Relaxed structures: Hf3N2

Biaxial strain was applied to Hf3N2 in the (10-10) plane. Positive strain is tensile. The atoms and the rest of the lattice relaxed, so that the only stress is the imposed one.

Hf3N2 (R3m), -1.6% biaxial strain in the (10-10) plane, relaxed in PBE (VASP):
{"group": "Cm", "cell": {"a": 5.581, "b": 3.138, "c": 8.012, "beta": 102.8}, "sites": [["Hf", "2a", 0.2217, 0, 0.6691], ["Hf", "2a", 0.2836, 0.5, 0.3314], ["Hf", "2a", 0.4963, 0.5, 0.0029], ["N", "2a", 0.0002, 0.5, 0.4916], ["N", "2a", 0.1093, 0.5, 0.8384]]}

Hf3N2 (R3m), -0.8% biaxial strain in the (10-10) plane, relaxed in PBE (VASP):
{"group": "Cm", "cell": {"a": 5.554, "b": 3.163, "c": 8.079, "beta": 102.86}, "sites": [["Hf", "2a", 0.2223, 0, 0.669], ["Hf", "2a", 0.2811, 0.5, 0.3318], ["Hf", "2a", 0.4982, 0.5, 0.0026], ["N", "2a", 0.1105, 0.5, 0.8379], ["N", "2a", 0.499, 0, 0.4919]]}

Hf3N2 (R3m), +0.8% biaxial strain in the (10-10) plane, relaxed in PBE (VASP):
{"group": "Cm", "cell": {"a": 5.49, "b": 3.214, "c": 8.231, "beta": 103.52}, "sites": [["Hf", "2a", 0.2287, 0, 0.6673], ["Hf", "2a", 0.2761, 0.5, 0.331], ["Hf", "2a", 0.495, 0.5, 0.998], ["N", "2a", 0.005, 0.5, 0.5075], ["N", "2a", 0.3841, 0, 0.1629]]}

Hf3N2 (R3m), +1.6% biaxial strain in the (10-10) plane, relaxed in PBE (VASP):
{"group": "Cm", "cell": {"a": 5.461, "b": 3.24, "c": 8.308, "beta": 103.86}, "sites": [["Hf", "2a", 0.2332, 0, 0.6667], ["Hf", "2a", 0.2753, 0.5, 0.3312], ["Hf", "2a", 0.4916, 0.5, 0.9985], ["N", "2a", 0.0071, 0.5, 0.5072], ["N", "2a", 0.3816, 0, 0.1631]]}

Hf3N2 (R3m), +1.6% biaxial strain in the (10-10) plane, other dimensions held, relaxed in PBE (VASP):
{"group": "Cm", "cell": {"a": 5.523, "b": 3.24, "c": 8.275, "beta": 102.86}, "sites": [["Hf", "2a", 0.2248, 0, 0.6662], ["Hf", "2a", 0.2758, 0.5, 0.3309], ["Hf", "2a", 0.4982, 0.5, 0.9991], ["N", "2a", 0.0038, 0.5, 0.5074], ["N", "2a", 0.3863, 0, 0.1631]]}
